Relaxed structures: Fe2CoGa

In Fe2CoGa, every Fe atom was replaced by Cu or Re. Each began in the structure of Fe2CoGa, and the atoms and the lattice relaxed within its symmetry.

Fe2CoGa (Fm-3m), spin-polarized, unstable to distortion according to a learned potential, relaxed in PBEsol (VASP):
{"group": "Fm-3m", "cell": {"a": 5.661}, "sites": [["Co", "4a", 0, 0, 0], ["Fe", "8c", 0.25, 0.25, 0.25], ["Ga", "4b", 0, 0, 0.5]]}

Re2CoGa (Fm-3m), held on the lattice of Fe2CoGa, spin-polarized, relaxed in PBEsol (VASP):
{"group": "Fm-3m", "cell": {"a": 5.662}, "sites": [["Co", "4a", 0, 0, 0], ["Ga", "4b", 0, 0, 0.5], ["Re", "8c", 0.25, 0.25, 0.25]]}
